VMo4GeSi2 (I4/mcm)

The starting structure is a calculated one, made by putting other elements into a structure from the Materials Project or the Crystallography Open Database and relaxing it with the learned potential PET-OMat.

How was it computed?
The geometry is from r2SCAN (our DFT code, 500 eV cutoff) under symmetry constraints. Single-point runs followed with the hybrid HSE06 (our DFT code). Values from PBEsol (our DFT code) follow a separate relaxation.

Computing times, on virtual CPUs of a shared AMD EPYC server
Method | k-points | One run
r2SCAN (our DFT code) | 7×7×7 | 56 s on 2 CPUs
r2SCAN (VASP) | 7×7×7 | not given
PBEsol (our DFT code) | 7×7×7 | 80 s on 1 CPU
OFR2 (VASP) | 7×7×7 | not given
r2SCAN (our DFT code, second run) | 7×7×7 | 55 s on 1 CPU
HSE06 (our DFT code) | 7×7×7 | 50 s on 16 CPUs
HSEsol (our DFT code) | 7×7×7 | 74 s on 16 CPUs
PBEsol+DMFT (w2dynamics) | 8×8×8 | not given
One run is the wall time to compute the 16-atom cell from scratch, at fixed geometry with those k-points, plus any analysis of its bands, orbitals and charges, which differs between methods. DMFT's k-points and times are for primitive cells, which can have fewer atoms, and one run covers its bands and all the iterations of its loop.

HSE06 tends to make a metal's bands too wide and its moments too large, so a GGA is often nearer to measurement. The density of states is a broadened average over interpolated bands, and can be 20% or more from the value at the Fermi level itself.

Where are the atoms?
data_VMo4GeSi2
_symmetry_space_group_name_H-M 'I4/mcm'
_symmetry_Int_Tables_number 140
_cell_length_a 9.692
_cell_length_b 9.692
_cell_length_c 4.841
_cell_angle_alpha 90
_cell_angle_beta 90
_cell_angle_gamma 90
loop_
_atom_site_label
_atom_site_fract_x
_atom_site_fract_y
_atom_site_fract_z
Si1 0.3381 0.1619 0
V1 0 0.5 0.25
Ge1 0 0 0.25
Mo1 0.08 0.2317 0

What does the calculation predict?
Formation energy (eV/atom): r2SCAN gives −0.365, PBEsol gives −0.420
Volume per atom (Å³): r2SCAN gives 14.21, PBEsol gives 14.01
Bulk modulus (GPa): PBEsol gives 240
Density of states within 0.4 eV of E_F (states/eV per atom): r2SCAN gives 0.55, HSE06 gives 0.41, PBEsol gives 0.59
Shear modulus (GPa): PBEsol gives 123
Debye temperature from elasticity (K): PBEsol gives 529

It has no band gap in r2SCAN, and the states at the Fermi level are mainly Mo d and V d. It has none in HSE06 or HSEsol either. Dynamical mean-field theory (PBEsol+DMFT in w2dynamics; U = 3.2 eV and J = 0.53 eV on Mo d; U = 4.9 eV and J = 0.64 eV on V d) describes the paramagnet at 600 K. Such results depend on U and J. The paramagnet is a Fermi liquid. It has a mass enhancement of 1.2 and no large unscreened d moment.

What is known of its stability?
At 0 K, PBEsol finds no imaginary vibration at the zone centre.